Relaxed structures: Hf4CN2

Biaxial strain was applied to Hf4CN2 in the (100) plane. Positive strain is tensile. The atoms and the rest of the lattice relaxed, so that the only stress is the imposed one.

Hf4CN2 (I-4m2), -0.8% biaxial strain in the (100) plane, relaxed in PBEsol (VASP):
{"group": "Imm2", "cell": {"a": 4.478, "b": 4.547, "c": 9.032}, "sites": [["C", "2b", 0, 0.5, 0.2504], ["Hf", "2a", 0, 0, 0.2611], ["Hf", "2a", 0, 0, 0.7391], ["Hf", "2b", 0, 0.5, 0.5001], ["Hf", "2b", 0, 0.5, 0.9995], ["N", "2a", 0, 0, 0.5001], ["N", "2b", 0, 0.5, 0.7496]]}

Hf4CN2 (I-4m2), -1.6% biaxial strain in the (100) plane, relaxed in PBEsol (VASP):
{"group": "Imm2", "cell": {"a": 4.442, "b": 4.576, "c": 8.96}, "sites": [["C", "2b", 0, 0.5, 0.2508], ["Hf", "2a", 0, 0, 0.2603], ["Hf", "2a", 0, 0, 0.7401], ["Hf", "2b", 0, 0.5, 0.5001], ["Hf", "2b", 0, 0.5, 0.9992], ["N", "2a", 0, 0, 0.5002], ["N", "2b", 0, 0.5, 0.7493]]}

Hf4CN2 (I-4m2), -2.4% biaxial strain in the (100) plane, relaxed in PBEsol (VASP):
{"group": "Imm2", "cell": {"a": 4.406, "b": 4.602, "c": 8.887}, "sites": [["C", "2b", 0, 0.5, 0.251], ["Hf", "2a", 0, 0, 0.2594], ["Hf", "2a", 0, 0, 0.7412], ["Hf", "2b", 0, 0.5, 0.5002], ["Hf", "2b", 0, 0.5, 0.9989], ["N", "2a", 0, 0, 0.5003], ["N", "2b", 0, 0.5, 0.749]]}

Hf4CN2 (I-4m2), -2.4% biaxial strain in the (100) plane, other dimensions held, relaxed in PBEsol (VASP):
{"group": "Imm2", "cell": {"a": 4.406, "b": 4.514, "c": 8.887}, "sites": [["C", "2b", 0, 0.5, 0.2506], ["Hf", "2a", 0, 0, 0.2593], ["Hf", "2a", 0, 0, 0.7411], ["Hf", "2b", 0, 0.5, 0.5003], ["Hf", "2b", 0, 0.5, 0.9992], ["N", "2a", 0, 0, 0.5002], ["N", "2b", 0, 0.5, 0.7494]]}
